Relaxed structures: BaHfS3

In BaHfS3, every Hf atom was replaced by Ti, Zr or Sn. Each began in the structure of BaHfS3, and the atoms and the lattice relaxed within its symmetry.

BaHfS3 (C2/m), relaxed in PBEsol (our DFT code):
{"group": "C2/m", "cell": {"a": 11.795, "b": 6.78, "c": 6.216, "beta": 100.26}, "sites": [["Ba", "4i", 0.1655, 0.5, 0.733], ["Hf", "2a", 0, 0, 0], ["Hf", "2c", 0, 0, 0.5], ["S", "4i", 0.1716, 0, 0.809], ["S", "8j", 0.0866, 0.2539, 0.2806]]}

BaHfS3 (C2/m), relaxed in r2SCAN+SOC (our DFT code):
{"group": "C2/m", "cell": {"a": 12.041, "b": 6.915, "c": 6.3, "beta": 100.62}, "sites": [["Ba", "4i", 0.1659, 0.5, 0.7324], ["Hf", "2a", 0, 0, 0], ["Hf", "2c", 0, 0, 0.5], ["S", "4i", 0.1685, 0, 0.8112], ["S", "8j", 0.0848, 0.2492, 0.2818]]}

BaHfS3 (C2/m), relaxed in HSE06 (our DFT code):
{"group": "C2/m", "cell": {"a": 12.06, "b": 6.914, "c": 6.328, "beta": 101.31}, "sites": [["Ba", "4i", 0.1669, 0.5, 0.7287], ["Hf", "2a", 0, 0, 0], ["Hf", "2c", 0, 0, 0.5], ["S", "4i", 0.1685, 0, 0.815], ["S", "8j", 0.0845, 0.2488, 0.2837]]}

BaHfS3 (C2/m), relaxed in rev-vdW-DF2 (CP2K):
{"group": "C2/m", "cell": {"a": 11.95, "b": 6.877, "c": 6.231, "beta": 98.29}, "sites": [["Ba", "4i", 0.165, 0.5, 0.7414], ["Hf", "2a", 0, 0, 0], ["Hf", "2c", 0, 0, 0.5], ["S", "4i", 0.1696, 0, 0.7977], ["S", "8j", 0.0856, 0.2522, 0.2745]]}

BaTiS3 (C2/m), unstable to distortion according to a learned potential, relaxed in PBEsol (our DFT code):
{"group": "C2/m", "cell": {"a": 11.536, "b": 6.624, "c": 5.769, "beta": 94.98}, "sites": [["Ba", "4i", 0.1649, 0.5, 0.7488], ["S", "4i", 0.1677, 0, 0.7792], ["S", "8j", 0.085, 0.2521, 0.2649], ["Ti", "2a", 0, 0, 0], ["Ti", "2c", 0, 0, 0.5]]}

BaTiS3 (C2/m), unstable to distortion according to a learned potential, relaxed in r2SCAN+SOC (our DFT code):
{"group": "C2/m", "cell": {"a": 11.777, "b": 6.781, "c": 5.895, "beta": 96.15}, "sites": [["Ba", "4i", 0.1647, 0.5, 0.7465], ["S", "4i", 0.1644, 0, 0.7859], ["S", "8j", 0.0832, 0.2461, 0.2683], ["Ti", "2a", 0, 0, 0], ["Ti", "2c", 0, 0, 0.5]]}

BaTiS3 (C2/m), unstable to distortion according to a learned potential, relaxed in HSE06 (our DFT code):
{"group": "C2/m", "cell": {"a": 11.774, "b": 6.776, "c": 5.925, "beta": 97.54}, "sites": [["Ba", "4i", 0.1648, 0.5, 0.7424], ["S", "4i", 0.1635, 0, 0.7938], ["S", "8j", 0.0825, 0.244, 0.2724], ["Ti", "2a", 0, 0, 0], ["Ti", "2c", 0, 0, 0.5]]}

BaZrS3 (C2/m), unstable to distortion according to a learned potential, relaxed in PBEsol (our DFT code):
{"group": "C2/m", "cell": {"a": 11.805, "b": 6.769, "c": 6.276, "beta": 100.44}, "sites": [["Ba", "4i", 0.1658, 0.5, 0.7326], ["S", "4i", 0.1728, 0, 0.8099], ["S", "8j", 0.0872, 0.2558, 0.2812], ["Zr", "2a", 0, 0, 0], ["Zr", "2c", 0, 0, 0.5]]}

BaZrS3 (C2/m), unstable to distortion according to a learned potential, relaxed in r2SCAN+SOC (our DFT code):
{"group": "C2/m", "cell": {"a": 12.069, "b": 6.921, "c": 6.383, "beta": 101.09}, "sites": [["Ba", "4i", 0.1663, 0.5, 0.7306], ["S", "4i", 0.1697, 0, 0.8139], ["S", "8j", 0.0854, 0.2506, 0.2833], ["Zr", "2a", 0, 0, 0], ["Zr", "2c", 0, 0, 0.5]]}

BaZrS3 (C2/m), unstable to distortion according to a learned potential, relaxed in HSE06 (our DFT code):
{"group": "C2/m", "cell": {"a": 12.074, "b": 6.911, "c": 6.382, "beta": 101.53}, "sites": [["Ba", "4i", 0.1674, 0.5, 0.7277], ["S", "4i", 0.1691, 0, 0.8161], ["S", "8j", 0.0848, 0.2498, 0.2843], ["Zr", "2a", 0, 0, 0], ["Zr", "2c", 0, 0, 0.5]]}

BaZrS3 (C2/m), unstable to distortion according to a learned potential, relaxed in rev-vdW-DF2 (CP2K):
{"group": "C2/m", "cell": {"a": 11.972, "b": 6.881, "c": 6.316, "beta": 98.84}, "sites": [["Ba", "4i", 0.1652, 0.5, 0.7399], ["S", "4i", 0.1714, 0, 0.8007], ["S", "8j", 0.0865, 0.2547, 0.2762], ["Zr", "2a", 0, 0, 0], ["Zr", "2c", 0, 0, 0.5]]}

BaSnS3 (C2/m), relaxed in r2SCAN (our DFT code):
{"group": "C2/m", "cell": {"a": 11.837, "b": 6.956, "c": 6.509, "beta": 101.39}, "sites": [["Ba", "4i", 0.1663, 0.5, 0.7241], ["S", "4i", 0.171, 0, 0.8291], ["S", "8j", 0.0863, 0.2475, 0.2922], ["Sn", "2a", 0, 0, 0], ["Sn", "2c", 0, 0, 0.5]]}

BaSnS3 (C2/m), relaxed in PBEsol (our DFT code):
{"group": "C2/m", "cell": {"a": 11.533, "b": 6.833, "c": 6.497, "beta": 101.48}, "sites": [["Ba", "4i", 0.1659, 0.5, 0.7228], ["S", "4i", 0.1756, 0, 0.8303], ["S", "8j", 0.0888, 0.2522, 0.2933], ["Sn", "2a", 0, 0, 0], ["Sn", "2c", 0, 0, 0.5]]}

BaSnS3 (C2/m), relaxed in r2SCAN+SOC (our DFT code):
{"group": "C2/m", "cell": {"a": 11.836, "b": 6.955, "c": 6.509, "beta": 101.39}, "sites": [["Ba", "4i", 0.1663, 0.5, 0.7241], ["S", "4i", 0.171, 0, 0.8291], ["S", "8j", 0.0863, 0.2475, 0.2922], ["Sn", "2a", 0, 0, 0], ["Sn", "2c", 0, 0, 0.5]]}

BaSnS3 (C2/m), relaxed in rev-vdW-DF2 (CP2K):
{"group": "C2/m", "cell": {"a": 11.688, "b": 6.948, "c": 6.663, "beta": 100.46}, "sites": [["Ba", "4i", 0.1645, 0.5, 0.7278], ["S", "4i", 0.1762, 0, 0.83], ["S", "8j", 0.0896, 0.2528, 0.2938], ["Sn", "2a", 0, 0, 0], ["Sn", "2c", 0, 0, 0.5]]}

BaTiS3 (C2/m), held on the lattice of BaHfS3, relaxed in r2SCAN (our DFT code):
{"group": "C2/m", "cell": {"a": 12.044, "b": 6.916, "c": 6.303, "beta": 100.65}, "sites": [["Ba", "4i", 0.1689, 0.5, 0.7288], ["S", "4i", 0.161, 0, 0.8113], ["S", "8j", 0.0805, 0.2379, 0.282], ["Ti", "2a", 0, 0, 0], ["Ti", "2c", 0, 0, 0.5]]}

BaTiS3 (C2/m), held on the lattice of BaHfS3, relaxed in PBEsol (our DFT code):
{"group": "C2/m", "cell": {"a": 11.795, "b": 6.78, "c": 6.216, "beta": 100.27}, "sites": [["Ba", "4i", 0.1686, 0.5, 0.7291], ["S", "4i", 0.1637, 0, 0.8088], ["S", "8j", 0.082, 0.2421, 0.2807], ["Ti", "2a", 0, 0, 0], ["Ti", "2c", 0, 0, 0.5]]}

BaTiS3 (C2/m), held on the lattice of BaHfS3, relaxed in r2SCAN+SOC (our DFT code):
{"group": "C2/m", "cell": {"a": 12.041, "b": 6.915, "c": 6.3, "beta": 100.62}, "sites": [["Ba", "4i", 0.1686, 0.5, 0.7292], ["S", "4i", 0.161, 0, 0.8112], ["S", "8j", 0.0805, 0.238, 0.2819], ["Ti", "2a", 0, 0, 0], ["Ti", "2c", 0, 0, 0.5]]}

BaTiS3 (C2/m), held on the lattice of BaHfS3, relaxed in HSE06 (our DFT code):
{"group": "C2/m", "cell": {"a": 12.06, "b": 6.914, "c": 6.328, "beta": 101.3}, "sites": [["Ba", "4i", 0.1705, 0.5, 0.725], ["S", "4i", 0.1598, 0, 0.8151], ["S", "8j", 0.0796, 0.2359, 0.2839], ["Ti", "2a", 0, 0, 0], ["Ti", "2c", 0, 0, 0.5]]}

BaTiS3 (C2/m), held on the lattice of BaHfS3, relaxed in rev-vdW-DF2 (CP2K):
{"group": "C2/m", "cell": {"a": 11.949, "b": 6.877, "c": 6.231, "beta": 98.29}, "sites": [["Ba", "4i", 0.1667, 0.5, 0.7395], ["S", "4i", 0.1625, 0, 0.7977], ["S", "8j", 0.0815, 0.2417, 0.2746], ["Ti", "2a", 0, 0, 0], ["Ti", "2c", 0, 0, 0.5]]}
